Li2Al3Ag3 (Pmmm)

This crystal was built from LiCu3 (I4/mmm) by replacing Cu by Ag, then making a 1 + 1 superlattice of Ag and Al (100) planes.

Method
We optimised the atoms and lattice with plane-wave r2SCAN in VASP, keeping the symmetry. For comparison we relaxed it with the machine-learned potential PET-MAD-S 1.6.

Computing times, on virtual CPUs of a shared Intel Xeon server
Method | k-points | One run
r2SCAN (VASP) | 9×9×5 | not given
r2SCAN (GPAW) | 9×9×5 | 2 min on 8 CPUs
TPSS (Quantum ESPRESSO) | 9×9×5 | not given
PET-MAD-S 1.6 | n/a | under 1 s on 1 CPU
One run is the wall time to compute the 8-atom cell from scratch, at fixed geometry with those k-points, plus any analysis of its bands, orbitals and charges, which differs between methods.

The cell's proportions changed by 36% as it relaxed. The density of states is a broadened average over interpolated bands, and can be 20% or more from the value at the Fermi level itself.

Structure
The crystal is orthorhombic (Pmmm). Its primitive cell in POSCAR format:
Li2Al3Ag3
1.0
0 4.4063 0
0 0 4.3371
6.5577 0 0
Li Al Ag
2 3 3
Direct
0 0 0
0.5 0.5 0.5
0.5 0 0.7578
0.5 0 0.2422
0 0 0.5
0 0.5 0.2665
0 0.5 0.7335
0.5 0.5 0

Properties
Method | Formation energy (eV/atom) | Volume per atom (Å³) | Bulk modulus (GPa) | Density of states within 0.4 eV of E_F (states/eV per atom)
r2SCAN | −0.165 | 15.67 | n/a | 0.22
PET-MAD-S 1.6 | −0.152 | 15.75 | 71 | n/a

It has no band gap in r2SCAN, and the states at the Fermi level are mainly Ag p, Ag d and Al p.

Stability
At 0 K, PET-MAD-S 1.6 finds it unstable, with imaginary vibration in a supercell of 64 atoms (down to 38i cm⁻¹).